Relaxed structures: Ni4SeTe3

The Se and Te atoms of Ni4SeTe3 were arranged in different patterns on the sites that they share. All patterns used one cell of 16 atoms with 8 of these sites, and the atoms and the lattice relaxed.

Ni4SeTe3 (P-6m2), relaxed in PBE (GPAW):
{"group": "P-6m2", "cell": {"a": 3.952, "c": 10.489}, "sites": [["Ni", "2g", 0, 0, 0.1208], ["Ni", "2g", 0, 0, 0.3732], ["Se", "1e", "2/3", "1/3", 0], ["Te", "1f", "2/3", "1/3", 0.5], ["Te", "2h", "1/3", "2/3", 0.2422]]}

Ni4SeTe3 (P-3m1), P-3m1 order with 25% unlike pairs, relaxed in PBE (GPAW):
{"group": "P-3m1", "cell": {"a": 3.951, "c": 21.005}, "sites": [["Ni", "1a", 0, 0, 0], ["Ni", "1b", 0, 0, 0.5], ["Ni", "2c", 0, 0, 0.1197], ["Ni", "2c", 0, 0, 0.2453], ["Ni", "2c", 0, 0, 0.3725], ["Se", "2d", "1/3", "2/3", 0.0571], ["Te", "2d", "1/3", "2/3", 0.3083], ["Te", "2d", "1/3", "2/3", 0.5639], ["Te", "2d", "1/3", "2/3", 0.8203]]}
